Orthorhombic LaY2AlO6 from first principles

LaY2AlO6 was derived from La3AlO6 (Cmc21) by replacing 66.7% of the La by Y in an ordered pattern.

How was it computed?
We optimised the atoms and lattice with plane-wave r2SCAN in VASP, keeping the symmetry. We then ran the hybrid HSE06@PBE (GPAW) on the result. For comparison we relaxed it with PBEsol (VASP).

Computing times, on virtual CPUs of a shared server
Method | k-points | One run
r2SCAN (VASP) | 3×3×4 | not given
r2SCAN (GPAW) | 3×3×4 | 43 min on 8 CPUs
PBEsol (VASP) | 3×3×4 | not given
mBJ (VASP) | 3×3×4 | not given
HSE06@PBE (GPAW) | 2×2×2 | 4 min on 6 CPUs
One run is the wall time to compute the 20-atom cell from scratch, at fixed geometry with those k-points, plus any analysis of its bands, orbitals and charges, which differs between methods.

What does the calculation predict?
Property | r2SCAN | HSE06@PBE | PBEsol
Band gap (eV) | 5.02 | 6.21 | 4.37
Formation energy (eV/atom) | −3.761 | n/a | −3.516
Volume per atom (Å³) | 13.83 | n/a | 13.58
Harmonic-mean electron mass (m_e) | 0.566 | n/a | 0.484

In r2SCAN the gap is indirect; the valence edge is mainly O p.

What is known of its stability?
At 0 K, the machine-learned potential SevenNet-0 finds no imaginary vibration in a supercell of 40 atoms. Its r2SCAN energy of mixing from La3AlO6 and Y3AlO6 in the Cmc21 structure is +9 meV/atom.

Where are the atoms?
data_LaY2AlO6
_symmetry_space_group_name_H-M 'Cmc21'
_symmetry_Int_Tables_number 36
_cell_length_a 8.866
_cell_length_b 11.445
_cell_length_c 5.452
_cell_angle_alpha 90
_cell_angle_beta 90
_cell_angle_gamma 90
loop_
_atom_site_label
_atom_site_fract_x
_atom_site_fract_y
_atom_site_fract_z
O1 0.3323 0.0082 0.2934
O2 0.1574 0.2553 0.3509
O3 0 0.0473 0.3545
O4 0 0.1997 0.819
Al1 0 0.1876 0.4954
Y1 0.1919 0.1046 0.0325
La1 0 0.3883 0.0636